Trigonal BaMnO3 from first principles

The starting structure is Materials Project mp-18840.

VASP relaxed the atoms and the lattice in PBE+U, with PBE PAW potentials (O, Mn_pv, Ba_sv_GW), a 520 eV cutoff, Gaussian smearing of 0.05 eV, U = 3.9 eV on Mn d and 5×5×5 k-points along the computed cell's own vectors. r2SCAN was run once at that geometry, with no U, from the same starting spins. The spins are collinear and spin–orbit coupling is left out, so no moment has an orbital part. An atom's moment is the part within a sphere round it, so the atoms' moments needn't add up to the cell's. In a test, such moments on V to Ni lay typically 0.2 to 0.4 μB from measured ordered moments. In a test, a search of spin orders like the one below ended with antiparallel spins for three in four known antiferromagnets, and with parallel ones for seven in eight ferromagnets.

Computing times, on virtual CPUs of a shared server
Method | k-points | Work | Runs | Total CPU time
PBE+U (VASP) | 5×5×5 | 1 cell of 15 atoms, relaxed | 6 | 72 min
r2SCAN (VASP) | 5×5×5 | 1 cell of 15 atoms, fixed geometry | 1 | 30 min
A total includes any relaxation, mostly from another method's geometry, and further runs for band edges, spin states, other properties or references, whose cells and meshes can differ.

The relaxed crystal lies within 0.1 Å of the higher symmetry R-3m. In a test of crystals so near a higher symmetry, about one in twenty had stopped over 1 meV per atom short of its minimum. The PBE+U formation energy is against the pure elements, each relaxed by the same method but with no U on Mn. It includes the fitted corrections of Wang et al. (2021) that the Materials Project uses: −0.687 eV for each O and −1.668 eV for each Mn. In a test on known compounds, such values lay typically 0.05 eV per atom from measured enthalpies, and over 0.18 in one case of ten. It doesn't show whether the crystal is stable against other compounds.

The crystal is trigonal, R3m (No. 160, hexagonal axes), with a = 5.727 Å, c = 21.323 Å. These and the sites are of the conventional cell, and the computed one has 15 atoms.

Element | Site | Position | Spin moment in PBE+U (μB) | Spin moment in r2SCAN (μB)
O | 9b | 0.5001, 0.0002, 0.0001 | 0.00 | 0.01
O | 9b | 0.0381, 0.5190, 0.2253 | 0.03 | 0.04
O | 9b | 0.1860, 0.3721, 0.1082 | −0.07 | −0.01
Mn | 3a | 0, 0, 0.3809 | 3.06 | 2.80
Mn | 3a | 0, 0, 0.6184 | −3.02 | −2.78
Mn | 3a | 0, 0, 0.5001 | 3.01 | 2.80
Ba | 3a | 0, 0, 0.2203 | 0.00 | 0.00
Ba | 3a | 0, 0, 0.7793 | 0.01 | 0.01
Ba | 3a | 0, 0, 0.0002 | 0.00 | 0.00

Property | Method and value
Net spin moment of the 15-atom cell | PBE+U gives 3.00 μB, r2SCAN gives 3.00 μB
Formation energy | PBE+U gives −2.505 eV/atom
Volume | PBE+U gives 13.46 Å³ per atom

In PBE+U the state given has antiparallel spins that don't cancel, and a gap at the computed k-points. Its spins started with sizes of 5 μB on Mn. The crystal was first relaxed from a start with parallel spins, and two other patterns of signs were then tried at that geometry. The lower lay 31 meV per atom of Mn below the first state, so it was relaxed in its turn and is the one given. The first had parallel spins, with a net moment of 9.00 μB for this cell. An order that wasn't tried may lie lower. The relaxation kept the symmetry of the atoms and their starting spins. Any distortions of under 0.02 Å were then averaged out. The crystal started in the space group R-3m and ended in R3m. That change may belong to this one state at 0 K, and need not be seen in a sample.